Trigonal Ba2SrAl3Si3H3 from first principles

Ba2SrAl3Si3H3 was derived from SrAlSiH (P3m1) by replacing 66.7% of the Sr by Ba in an ordered pattern.

Structure relaxed by PBEsol in the program Quantum ESPRESSO. Also run on that structure: the hybrid PBE0@PBE (GPAW). Relaxed separately: the machine-learned potential PET-OMAD-S.

Computing times, on virtual CPUs of a shared Intel Xeon server
Method | k-points | One run
PBEsol (Quantum ESPRESSO) | 4×4×4 | 3.5 min on 1 CPU
r2SCAN (VASP) | 4×4×4 | not given
PBE0@PBE (GPAW) | 2×2×2 | not given
PET-OMAD-S | n/a | under 1 s on 1 CPU
One run is the wall time to compute the 12-atom cell from scratch, at fixed geometry with those k-points, plus any analysis of its bands, orbitals and charges, which differs between methods.

The thermal expansion is from quasi-harmonic theory to first order, for the perfect crystal. Against 85 measured crystals, PBEsol's mean coefficient was typically 8% off in insulators and 12% in metals, mostly too low, and one time in ten a quarter off or more. The phonons were computed in supercells, with k-meshes of their own. The learned potential's expansion is only a rough guide: typically 10% off PBEsol's, and at times a third or more.

Property | Method and value
Band gap (eV) | PBEsol gives 0.56, PBE0@PBE gives 1.67
Formation energy (eV/atom) | PBEsol gives −0.484, PET-OMAD-S gives −0.469
Volume per atom (Å³) | PBEsol gives 19.72, PET-OMAD-S gives 19.72
Mean linear thermal expansion coefficient at 300 K (10⁻⁶/K) | PBEsol gives 11.9, PET-OMAD-S gives 14.5

In PBEsol the gap is indirect; the valence edge is mainly Si p and H s.

At 0 K, PBEsol finds no imaginary vibration at the zone centre.

Trigonal, R3 (No. 146, hexagonal axes), with a = 7.393 Å, c = 14.999 Å
H 9b (0.3440, 0.3315, 0.0378)
Al 9b (0.3372, 0.3327, 0.1545)
Si 9b (0.0046, 0.3354, 0.1817)
Ba 3a (0, 0, 0.0006), 3a (0, 0, 0.3343)
Sr 3a (0, 0, 0.6660)